Relaxed structures: Mg2Zn4S3Te3

In Mg2Zn4S3Te3, one S atom in 9 (site 2 of 3) was replaced by P, Cl or Sb. All runs used one cell of 36 atoms, in which the atoms and the lattice relaxed.

P substituting for S (site 2 of 3) in Mg2Zn4S3Te3 (P3m1), 1 in 9, spin-polarized, relaxed in PBEsol (VASP):
{"group": "P31m", "cell": {"a": 7.115, "c": 20.333}, "sites": [["Mg", "3c", 0, 0.3338, 0.8433], ["Mg", "3c", 0, 0.3352, 0.1818], ["P", "1a", 0, 0, 0.2082], ["S", "1a", 0, 0, 0.5395], ["S", "2b", "1/3", "2/3", 0.215], ["S", "2b", "1/3", "2/3", 0.5396], ["S", "3c", 0, 0.6674, 0.8743], ["Te", "3c", 0, 0.3333, 0.7043], ["Te", "3c", 0, 0.3353, 0.0398], ["Te", "3c", 0, 0.6713, 0.3791], ["Zn", "1a", 0, 0, 0.3186], ["Zn", "1a", 0, 0, 0.6527], ["Zn", "2b", "1/3", "2/3", 0.328], ["Zn", "2b", "1/3", "2/3", 0.6529], ["Zn", "3c", 0, 0.6661, 0.5083], ["Zn", "3c", 0, 0.6677, 0.9889]]}

Cl substituting for S (site 2 of 3) in Mg2Zn4S3Te3 (P3m1), 1 in 9, relaxed in PBEsol (VASP):
{"group": "P31m", "cell": {"a": 7.199, "c": 20.214}, "sites": [["Cl", "1a", 0, 0, 0.7925], ["Mg", "3c", 0, 0.6522, 0.8245], ["Mg", "3c", 0, 0.667, 0.1597], ["S", "1a", 0, 0, 0.4623], ["S", "2b", "1/3", "2/3", 0.4607], ["S", "2b", "1/3", "2/3", 0.788], ["S", "3c", 0, 0.3336, 0.1263], ["Te", "3c", 0, 0.3425, 0.621], ["Te", "3c", 0, 0.6674, 0.2976], ["Te", "3c", 0, 0.6678, 0.9621], ["Zn", "1a", 0, 0, 0.3473], ["Zn", "1a", 0, 0, 0.6493], ["Zn", "2b", "1/3", "2/3", 0.346], ["Zn", "2b", "1/3", "2/3", 0.672], ["Zn", "3c", 0, 0.3346, 0.0122], ["Zn", "3c", 0, 0.3353, 0.4851]]}

Sb substituting for S (site 2 of 3) in Mg2Zn4S3Te3 (P3m1), 1 in 9, spin-polarized, relaxed in PBEsol (VASP):
{"group": "P31m", "cell": {"a": 7.165, "c": 20.428}, "sites": [["Mg", "3c", 0, 0.3343, 0.842], ["Mg", "3c", 0, 0.3691, 0.1758], ["S", "1a", 0, 0, 0.5404], ["S", "2b", "1/3", "2/3", 0.2182], ["S", "2b", "1/3", "2/3", 0.5415], ["S", "3c", 0, 0.6682, 0.8726], ["Sb", "1a", 0, 0, 0.2057], ["Te", "3c", 0, 0.3328, 0.7041], ["Te", "3c", 0, 0.3366, 0.0363], ["Te", "3c", 0, 0.6675, 0.382], ["Zn", "1a", 0, 0, 0.3287], ["Zn", "1a", 0, 0, 0.6534], ["Zn", "2b", "1/3", "2/3", 0.3317], ["Zn", "2b", "1/3", "2/3", 0.6545], ["Zn", "3c", 0, 0.6648, 0.5108], ["Zn", "3c", 0, 0.6679, 0.9864]]}
